AuSn2Bi (P21/m)

This crystal was built from AgSn2Bi (P21/m) by replacing Ag by Au.

PBEsol: plane-wave DFT (GPAW), gave the structure
PET-OMat-S: machine-learned potential, relaxed for itself

Computing times, on virtual CPUs of a shared Intel Xeon server
Method | k-points | One run
PBEsol (GPAW) | 9×4×6 | 2.3 min on 8 CPUs
OFR2 (VASP) | 9×4×6 | not given
r2SCAN (VASP) | 9×4×6 | not given
PET-OMat-S | n/a | under 1 s on 1 CPU
One run is the wall time to compute the 8-atom cell from scratch, at fixed geometry with those k-points, plus any analysis of its bands, orbitals and charges, which differs between methods.

The density of states is a broadened average over interpolated bands, and can be 20% or more from the value at the Fermi level itself.

data_AuSn2Bi
_symmetry_space_group_name_H-M 'P21/m'
_symmetry_Int_Tables_number 11
_cell_length_a 4.178
_cell_length_b 8.524
_cell_length_c 5.908
_cell_angle_alpha 90
_cell_angle_beta 108.72
_cell_angle_gamma 90
loop_
_atom_site_label
_atom_site_fract_x
_atom_site_fract_y
_atom_site_fract_z
Au1 0.2257 0.75 0.4347
Sn1 0.3526 0.0383 0.7274
Bi1 0.073 0.25 0.1316

Method | Formation energy (eV/atom) | Volume per atom (Å³) | Density of states at E_F (states/eV per atom)
PBEsol | −0.083 | 24.91 | 0.50
PET-OMat-S | −0.047 | 26.27 | n/a

It has no band gap in PBEsol.

At 0 K, PET-OMat-S finds almost no stiffness against one strain.